Relaxed structures: NbTi2O6

In NbTi2O6, every Ti atom was replaced by Sn or Ta. Each began in the structure of NbTi2O6, and the atoms and the lattice relaxed within its symmetry.

NbSn2O6 (P-3m1), held on the lattice of NbTi2O6, relaxed in PBE:
{"group": "P-3m1", "cell": {"a": 3.492, "c": 8.366}, "sites": [["Nb", "1a", 0, 0, 0], ["O", "2c", 0, 0, 0.2429], ["O", "2d", "1/3", "2/3", 0.4142], ["O", "2d", "1/3", "2/3", 0.923], ["Sn", "2d", "1/3", "2/3", 0.6678]]}
